Computed properties of Ba2PbTi3O9 (P-3m1)

This crystal was built from Ba2SrTi3O9 (P-3m1; itself made from BaTiO3 by substitution) by replacing Sr by Pb.

We optimised the atoms and lattice with plane-wave r2SCAN in our DFT code, keeping the symmetry. We then ran the hybrid HSE06 (our DFT code) on the result. For comparison we relaxed it with PBEsol (our DFT code).

Computing times, on virtual CPUs of a shared Intel Xeon (Granite Rapids) server
Method | k-points | One run
r2SCAN (our DFT code) | 5×5×4 | 42 s on 1 CPU
r2SCAN (VASP) | 5×5×4 | not given
PBEsol (our DFT code) | 5×5×4 | 20 s on 1 CPU
r2SCAN+rVV10 (our DFT code) | 5×5×4 | 60 s on 4 CPUs
HSE06 (our DFT code) | 3×3×2 | 2 min on 1 CPU
One run is the wall time to compute the 15-atom cell from scratch, at fixed geometry with those k-points, plus any analysis of its bands, orbitals and charges, which differs between methods.

A machine-learned potential finds that this structure, once disturbed, distorts and gains at least 20 meV per atom. Spin-orbit coupling is left out of the properties listed below, though the crystal holds Pb.

data_Ba2PbTi3O9
_symmetry_space_group_name_H-M 'P-3m1'
_symmetry_Int_Tables_number 164
_cell_length_a 5.621
_cell_length_b 5.621
_cell_length_c 6.883
_cell_angle_alpha 90
_cell_angle_beta 90
_cell_angle_gamma 120
loop_
_atom_site_label
_atom_site_fract_x
_atom_site_fract_y
_atom_site_fract_z
O1 0.1662 0.3324 0.332
O2 0 0.5 0
Ti1 0.3333 0.6667 0.1657
Ti2 0 0 0.5
Pb1 0 0 0
Ba1 0.6667 0.3333 0.3318

Ti has 6 O at 1.98 to 1.99 Å.

At 0 K, PBEsol finds it unstable, with imaginary vibration at the zone centre (down to 166i cm⁻¹).

Band gap (eV): r2SCAN gives 2.16, HSE06 gives 3.03, PBEsol gives 1.81
Formation energy (eV/atom): r2SCAN gives −3.108, PBEsol gives −2.937
Volume per atom (Å³): r2SCAN gives 12.56, PBEsol gives 12.36
Bulk modulus (GPa): PBEsol gives 184
Harmonic-mean electron mass (m_e): r2SCAN gives 0.664, PBEsol gives 0.600
Harmonic-mean hole mass (m_e): r2SCAN gives 0.83, PBEsol gives 0.79

In r2SCAN the gap is indirect; the valence edge is mainly O p and Pb s; the conduction edge is mainly Ti d.